Ta2W2CN3 (Pm)

Ta2W2CN3 was derived from Nb2W2CN3 (Pm; itself made from WN by substitution) by replacing Nb by Ta.

r2SCAN: meta-GGA DFT (our DFT code), gave the structure
PET-MAD-S 1.6: machine-learned potential, relaxed for itself

Computing times, on virtual CPUs of a shared Intel Xeon (Granite Rapids) server
Method | k-points | One run
r2SCAN (our DFT code) | 7×12×7 | 3.8 min on 2 CPUs
r2SCAN (VASP) | 7×12×7 | not given
revTPSS (VASP) | 7×12×7 | not given
PET-MAD-S 1.6 | n/a | under 1 s on 1 CPU
One run is the wall time to compute the 8-atom cell from scratch, at fixed geometry with those k-points, plus any analysis of its bands, orbitals and charges, which differs between methods.

The density of states is a broadened average over interpolated bands, and can be 20% or more from the value at the Fermi level itself. The formation energy's elemental references include diamond-cubic C.

Monoclinic, Pm (No. 6), with a = 5.710 Å, b = 2.918 Å, c = 5.807 Å, β = 119.3°
C 1a (0.088, 0, 0.166)
N 1b (0.336, 1/2, 0.668), 1a (0.582, 0, 0.170), 1b (0.828, 1/2, 0.663)
Ta 1b (0.750, 1/2, 0.996), 1a (0.002, 0, 0.502)
W 1b (0.251, 1/2, 0.005), 1a (0.496, 0, 0.496)

Property | r2SCAN | PET-MAD-S 1.6
Formation energy (eV/atom) | −0.761 | −0.715
Volume per atom (Å³) | 10.54 | 10.58
Bulk modulus (GPa) | n/a | 288
Density of states at E_F (states/eV per atom) | 0.23 | n/a

It has no band gap in r2SCAN, and the states at the Fermi level are mainly W d and Ta d.

At 0 K, PET-MAD-S 1.6 finds no imaginary vibration in a supercell of 16 atoms.